Relaxed structures: Ta2NbN3

The outermost plane of N on both faces of a (10-10) film of Ta2NbN3 was replaced by C or P. The film has 18 atoms in its cell. They relaxed, at the in-plane lattice that an earlier step gave it.

A (10-10) film of Ta2NbN3, about 14 Å thick (on the ordered crystal's own axes), relaxed in PBEsol (VASP):
18
Lattice="2.8924 0 0 0 5.1862 0 0 0 25.5268" pbc="T T F"
N 0 1.432 6.487
Ta 1.446 0.182 6.923
Nb 0 2.584 8.191
N 0 4.61 8.319
Ta 1.446 5.178 9.792
N 0 1.591 10.011
N 0 4.154 11.007
Ta 1.446 2.588 11.259
N 0 2.04 12.763
Nb 0 5.183 12.763
Ta 1.446 2.588 14.267
N 0 4.154 14.52
N 0 1.591 15.516
Ta 1.446 5.178 15.735
N 0 4.61 17.208
Nb 0 2.584 17.335
Ta 1.446 0.182 18.603
N 0 1.432 19.04

A (10-10) film of Ta2NbN3, about 14 Å thick (on the ordered crystal's own axes), with C for the outermost N, relaxed in PBEsol (VASP):
18
Lattice="2.8924 0 0 0 5.1862 0 0 0 25.553" pbc="T T F"
C 0 1.565 6.499
Ta 1.446 0.226 6.87
Nb 0 2.584 8.267
N 0 4.609 8.294
Ta 1.446 5.145 9.783
N 0 1.541 10.052
N 0 4.124 11.011
Ta 1.446 2.555 11.272
N 0 2.009 12.777
Nb 0 5.152 12.777
Ta 1.446 2.555 14.281
N 0 4.124 14.542
N 0 1.541 15.501
Ta 1.446 5.145 15.77
Nb 0 2.584 17.286
N 0 4.609 17.259
Ta 1.446 0.226 18.683
C 0 1.565 19.054

A (10-10) film of Ta2NbN3, about 14 Å thick (on the ordered crystal's own axes), with P for the outermost N, relaxed in PBEsol (VASP):
18
Lattice="2.8924 0 0 0 5.1862 0 0 0 25.553" pbc="T T F"
P 0 1.807 5.746
Ta 1.446 0.091 6.913
Nb 0 2.553 8.249
N 0 4.59 8.294
Ta 1.446 5.134 9.789
N 0 1.53 10.044
N 0 4.112 11.012
Ta 1.446 2.545 11.274
N 0 1.999 12.777
Nb 0 5.14 12.777
Ta 1.446 2.545 14.279
N 0 4.112 14.541
N 0 1.53 15.509
Ta 1.446 5.134 15.764
Nb 0 2.553 17.304
N 0 4.59 17.259
Ta 1.446 0.091 18.64
P 0 1.807 19.807
